Relaxed structures: NbW3S4Se4

Biaxial strain was applied to NbW3S4Se4 in the (0001) plane. Positive strain is tensile. Indices refer to the conventional cell of the ordered crystal (P-6m2). The atoms and the rest of the lattice relaxed, so that the only stress is the imposed one.

NbW3S4Se4 (P-6m2), -1% biaxial strain in the (0001) plane, relaxed in r2SCAN+D3(BJ) (VASP):
{"group": "P-6m2", "cell": {"a": 3.235, "c": 25.38}, "sites": [["Nb", "1f", "2/3", "1/3", 0.5], ["S", "2h", "1/3", "2/3", 0.0606], ["S", "2i", "2/3", "1/3", 0.1806], ["Se", "2h", "1/3", "2/3", 0.4314], ["Se", "2i", "2/3", "1/3", 0.3077], ["W", "1e", "2/3", "1/3", 0], ["W", "2h", "1/3", "2/3", 0.2407]]}

NbW3S4Se4 (P-6m2), -1% biaxial strain in the (0001) plane, relaxed in rev-vdW-DF2 (VASP):
{"group": "P-6m2", "cell": {"a": 3.234, "c": 25.425}, "sites": [["Nb", "1f", "2/3", "1/3", 0.5], ["S", "2h", "1/3", "2/3", 0.0611], ["S", "2i", "2/3", "1/3", 0.1798], ["Se", "2h", "1/3", "2/3", 0.4306], ["Se", "2i", "2/3", "1/3", 0.3082], ["W", "1e", "2/3", "1/3", 0], ["W", "2h", "1/3", "2/3", 0.2404]]}

NbW3S4Se4 (P-6m2), -2% biaxial strain in the (0001) plane, relaxed in r2SCAN+D3(BJ) (VASP):
{"group": "P-6m2", "cell": {"a": 3.202, "c": 25.494}, "sites": [["Nb", "1f", "2/3", "1/3", 0.5], ["S", "2h", "1/3", "2/3", 0.0607], ["S", "2i", "2/3", "1/3", 0.1803], ["Se", "2h", "1/3", "2/3", 0.4311], ["Se", "2i", "2/3", "1/3", 0.3077], ["W", "1e", "2/3", "1/3", 0], ["W", "2h", "1/3", "2/3", 0.2406]]}

NbW3S4Se4 (P-6m2), -2% biaxial strain in the (0001) plane, relaxed in rev-vdW-DF2 (VASP):
{"group": "P-6m2", "cell": {"a": 3.202, "c": 25.578}, "sites": [["Nb", "1f", "2/3", "1/3", 0.5], ["S", "2h", "1/3", "2/3", 0.0612], ["S", "2i", "2/3", "1/3", 0.1793], ["Se", "2h", "1/3", "2/3", 0.4302], ["Se", "2i", "2/3", "1/3", 0.3079], ["W", "1e", "2/3", "1/3", 0], ["W", "2h", "1/3", "2/3", 0.24]]}

NbW3S4Se4 (P-6m2), -3% biaxial strain in the (0001) plane, relaxed in r2SCAN+D3(BJ) (VASP):
{"group": "P-6m2", "cell": {"a": 3.169, "c": 25.639}, "sites": [["Nb", "1f", "2/3", "1/3", 0.5], ["S", "2h", "1/3", "2/3", 0.0608], ["S", "2i", "2/3", "1/3", 0.1798], ["Se", "2h", "1/3", "2/3", 0.4308], ["Se", "2i", "2/3", "1/3", 0.3074], ["W", "1e", "2/3", "1/3", 0], ["W", "2h", "1/3", "2/3", 0.2402]]}

NbW3S4Se4 (P-6m2), -3% biaxial strain in the (0001) plane, relaxed in rev-vdW-DF2 (VASP):
{"group": "P-6m2", "cell": {"a": 3.169, "c": 25.799}, "sites": [["Nb", "1f", "2/3", "1/3", 0.5], ["S", "2h", "1/3", "2/3", 0.0611], ["S", "2i", "2/3", "1/3", 0.1783], ["Se", "2h", "1/3", "2/3", 0.4298], ["Se", "2i", "2/3", "1/3", 0.3067], ["W", "1e", "2/3", "1/3", 0], ["W", "2h", "1/3", "2/3", 0.2389]]}

NbW3S4Se4 (P-6m2), -3% biaxial strain in the (0001) plane, other dimensions held, relaxed in r2SCAN+D3(BJ) (VASP):
{"group": "P-6m2", "cell": {"a": 3.169, "c": 25.283}, "sites": [["Nb", "1f", "2/3", "1/3", 0.5], ["S", "2h", "1/3", "2/3", 0.0616], ["S", "2i", "2/3", "1/3", 0.179], ["Se", "2h", "1/3", "2/3", 0.43], ["Se", "2i", "2/3", "1/3", 0.3083], ["W", "1e", "2/3", "1/3", 0], ["W", "2h", "1/3", "2/3", 0.2402]]}

NbW3S4Se4 (P-6m2), -3% biaxial strain in the (0001) plane, other dimensions held, relaxed in rev-vdW-DF2 (VASP):
{"group": "P-6m2", "cell": {"a": 3.169, "c": 25.304}, "sites": [["Nb", "1f", "2/3", "1/3", 0.5], ["S", "2h", "1/3", "2/3", 0.0622], ["S", "2i", "2/3", "1/3", 0.1776], ["Se", "2h", "1/3", "2/3", 0.4288], ["Se", "2i", "2/3", "1/3", 0.3084], ["W", "1e", "2/3", "1/3", 0], ["W", "2h", "1/3", "2/3", 0.2394]]}
